Relaxed structures: GaVS2Se2

In GaVS2Se2, every V atom was replaced by P, As, Nb or Ta. Each began in the structure of GaVS2Se2, and the atoms and the lattice relaxed within its symmetry.

GaNbS2Se2 (P2/m), held on the lattice of GaVS2Se2, relaxed in PBE+D3(BJ) (VASP):
{"group": "P2/m", "cell": {"a": 5.582, "b": 3.281, "c": 6.292, "beta": 90.33}, "sites": [["Ga", "1a", 0, 0, 0], ["Nb", "1f", 0, 0.5, 0.5], ["S", "2m", 0.2613, 0, 0.3356], ["Se", "2n", 0.2779, 0.5, 0.828]]}
